Relaxed structures: Sn3N4

One point defect at a time was put into Sn3N4: Sn vacancy (6-fold site); Sn vacancy (4-fold site). The perfect cell has 28 atoms. Its lattice was held, and the atoms relaxed.

A neutral Sn vacancy (4-fold site) in Sn3N4 (Fd-3m), 28-atom cell, spin-polarized, relaxed in PBE (VASP):
{"group": "P-4m2", "cell": {"a": 6.464, "c": 9.142}, "sites": [["N", "4j", 0, 0.2321, 0.1166], ["N", "4j", 0, 0.2869, 0.6433], ["N", "4k", 0.2354, 0.5, 0.8703], ["N", "4k", 0.2694, 0.5, 0.384], ["Sn", "1b", 0.5, 0.5, 0], ["Sn", "2g", 0, 0.5, 0.2526], ["Sn", "4j", 0, 0.2519, 0.8765], ["Sn", "4k", 0.2519, 0.5, 0.6271]]}
